Crystal record: CoNiBr4 (P2/m)

The starting structure is that of CoBr2 (P-3m1), with half of the Co replaced by Ni in one ordered arrangement.

How was it computed?
The geometry is from rev-vdW-DF2 (VASP, 450 eV cutoff) under symmetry constraints. Single-point runs followed with RPBE (GPAW).

Computing times, on virtual CPUs of a shared server
Method | k-points | One run
rev-vdW-DF2 (VASP) | 4×7×4 | not given
RPBE (GPAW) | 4×7×4 | 11 min on 2 CPUs
One run is the wall time to compute the 6-atom cell from scratch, at fixed geometry with those k-points, plus any analysis of its bands, orbitals and charges, which differs between methods.

The formation energy's elemental references include the Br2 molecule. The spins were started parallel, and another order may lie lower.

Where are the atoms?
Monoclinic, P2/m (No. 10), with a = 6.045 Å, b = 3.612 Å, c = 6.374 Å, β = 90.3°
Co 1f (0, 1/2, 1/2)
Ni 1a (0, 0, 0)
Br 2m (0.239, 0, 0.331), 2n (0.767, 1/2, 0.164)

Co has 6 Br at 2.55 to 2.56 Å; Ni has 6 Br at 2.52 to 2.55 Å.

What does the calculation predict?
Method | Band gap (eV) | Formation energy (eV/atom) | Spin moment per atom (μB) | Volume per atom (Å³)
rev-vdW-DF2 | 0.00 | −0.543 | 0.81 | 23.19
RPBE | 0.37 | n/a | 0.83 | n/a

It has no band gap in rev-vdW-DF2. Local-orbital LDA in the program CP2K has no result, as it didn't converge within the allowed steps.